RhFeZnGa (F-43m)

RhFeZnGa was built from RhCoZnGa (F-43m) by replacing Co by Fe.

PBEsol: plane-wave DFT (our DFT code), gave the structure
HSE06: hybrid DFT (our DFT code), relaxed for itself
PET-OMat-S: machine-learned potential, relaxed for itself

Computing times, on virtual CPUs of a shared AMD EPYC server
Method | k-points | One run
PBEsol (our DFT code) | 11×11×11 | 28 s on 1 CPU
rMS-RPBEl (VASP) | 11×11×11 | not given
r2SCAN (our DFT code) | 11×11×11 | 37 s on 1 CPU
HSE06 (our DFT code) | 9×9×9 | 46 s on 8 CPUs
HSE12s (our DFT code) | 9×9×9 | 47 s on 8 CPUs
PET-OMat-S | n/a | under 1 s on 1 CPU
One run is the wall time to compute the 4-atom cell from scratch, at fixed geometry with those k-points, plus any analysis of its bands, orbitals and charges, which differs between methods.

HSE06 tends to make a metal's bands too wide and its moments too large, so a GGA is often nearer to measurement. The density of states is a broadened average over interpolated bands, and can be 20% or more from the value at the Fermi level itself. Bulk RhFeZnGa was computed with parallel spins. At its relaxed geometry under PBEsol, the lower of two antiparallel starts ends about 35 meV per magnetic atom lower, so the moment, gap and stability given are not the ground state's.

data_RhFeZnGa
_symmetry_space_group_name_H-M 'F-43m'
_symmetry_Int_Tables_number 216
_cell_length_a 5.866
_cell_length_b 5.866
_cell_length_c 5.866
_cell_angle_alpha 90
_cell_angle_beta 90
_cell_angle_gamma 90
loop_
_atom_site_label
_atom_site_fract_x
_atom_site_fract_y
_atom_site_fract_z
Fe1 0 0 0
Zn1 0.25 0.25 0.25
Ga1 0.25 0.25 0.75
Rh1 0 0 0.5

Formation energy (eV/atom): PBEsol gives −0.251, PET-OMat-S gives −0.225
Spin moment per atom (μB): PBEsol gives 0.37, HSE06 gives 0.75
Volume per atom (Å³): PBEsol gives 12.62, PET-OMat-S gives 13.29
Bulk modulus (GPa): PET-OMat-S gives 137
Density of states at E_F (states/eV per atom): PBEsol gives 1.41, HSE06 gives 0.97
Highest phonon at Γ (cm⁻¹): PBEsol gives 240, PET-OMat-S gives 221

It has no band gap in PBEsol, and the states at the Fermi level are mainly Fe d. It has none in HSE06 or HSE12s either. The hybrid HSE12s in our DFT code disagrees on the density of states at E_F, giving 0.23 states/eV per atom.

At 0 K, PBEsol finds almost no stiffness against one strain.